Relaxed structures: Ta3C2

In Ta3C2, every Ta atom was replaced by Ti, Zr or Hf. Each began in the structure of Ta3C2, and the atoms and the lattice relaxed within its symmetry.

Ta3C2 (R-3m), relaxed in r2SCAN+rVV10 (VASP):
{"group": "R-3m", "cell": {"a": 3.134, "c": 22.405}, "sites": [["C", "6c", 0, 0, 0.392], ["Ta", "3a", 0, 0, 0], ["Ta", "6c", 0, 0, 0.2206]]}

Ta3C2 (R-3m), relaxed in TM (VASP):
{"group": "R-3m", "cell": {"a": 3.125, "c": 22.385}, "sites": [["C", "6c", 0, 0, 0.3919], ["Ta", "3a", 0, 0, 0], ["Ta", "6c", 0, 0, 0.2208]]}

Ti3C2 (R-3m), relaxed in r2SCAN (our DFT code):
{"group": "R-3m", "cell": {"a": 3.072, "c": 22.163}, "sites": [["C", "6c", 0, 0, 0.3917], ["Ti", "3a", 0, 0, 0], ["Ti", "6c", 0, 0, 0.226]]}

Ti3C2 (R-3m), relaxed in PBEsol (our DFT code):
{"group": "R-3m", "cell": {"a": 3.049, "c": 21.943}, "sites": [["C", "6c", 0, 0, 0.3917], ["Ti", "3a", 0, 0, 0], ["Ti", "6c", 0, 0, 0.2258]]}

Ti3C2 (R-3m), relaxed in r2SCAN+rVV10 (VASP):
{"group": "R-3m", "cell": {"a": 3.068, "c": 22.103}, "sites": [["C", "6c", 0, 0, 0.3917], ["Ti", "3a", 0, 0, 0], ["Ti", "6c", 0, 0, 0.2255]]}

Ti3C2 (R-3m), relaxed in TM (VASP):
{"group": "R-3m", "cell": {"a": 3.065, "c": 22.054}, "sites": [["C", "6c", 0, 0, 0.3916], ["Ti", "3a", 0, 0, 0], ["Ti", "6c", 0, 0, 0.2251]]}

Zr3C2 (R-3m), relaxed in r2SCAN+rVV10 (VASP):
{"group": "R-3m", "cell": {"a": 3.335, "c": 24.341}, "sites": [["C", "6c", 0, 0, 0.3912], ["Zr", "3a", 0, 0, 0], ["Zr", "6c", 0, 0, 0.2265]]}

Zr3C2 (R-3m), relaxed in TM (VASP):
{"group": "R-3m", "cell": {"a": 3.325, "c": 24.252}, "sites": [["C", "6c", 0, 0, 0.3912], ["Zr", "3a", 0, 0, 0], ["Zr", "6c", 0, 0, 0.2264]]}

Hf3C2 (R-3m), relaxed in r2SCAN+rVV10 (VASP):
{"group": "R-3m", "cell": {"a": 3.277, "c": 23.804}, "sites": [["C", "6c", 0, 0, 0.3911], ["Hf", "3a", 0, 0, 0], ["Hf", "6c", 0, 0, 0.2255]]}

Hf3C2 (R-3m), relaxed in TM (VASP):
{"group": "R-3m", "cell": {"a": 3.267, "c": 23.732}, "sites": [["C", "6c", 0, 0, 0.3911], ["Hf", "3a", 0, 0, 0], ["Hf", "6c", 0, 0, 0.2255]]}

Zr3C2 (R-3m), held on the lattice of Ta3C2, relaxed in r2SCAN (our DFT code):
{"group": "R-3m", "cell": {"a": 3.135, "c": 22.411}, "sites": [["C", "6c", 0, 0, 0.3936], ["Zr", "3a", 0, 0, 0], ["Zr", "6c", 0, 0, 0.2196]]}

Zr3C2 (R-3m), held on the lattice of Ta3C2, relaxed in PBEsol (our DFT code):
{"group": "R-3m", "cell": {"a": 3.12, "c": 22.292}, "sites": [["C", "6c", 0, 0, 0.394], ["Zr", "3a", 0, 0, 0], ["Zr", "6c", 0, 0, 0.2191]]}

Zr3C2 (R-3m), held on the lattice of Ta3C2, relaxed in r2SCAN+rVV10 (VASP):
{"group": "R-3m", "cell": {"a": 3.134, "c": 22.405}, "sites": [["C", "6c", 0, 0, 0.3936], ["Zr", "3a", 0, 0, 0], ["Zr", "6c", 0, 0, 0.2195]]}

Zr3C2 (R-3m), held on the lattice of Ta3C2, relaxed in TM (VASP):
{"group": "R-3m", "cell": {"a": 3.126, "c": 22.385}, "sites": [["C", "6c", 0, 0, 0.3936], ["Zr", "3a", 0, 0, 0], ["Zr", "6c", 0, 0, 0.2196]]}
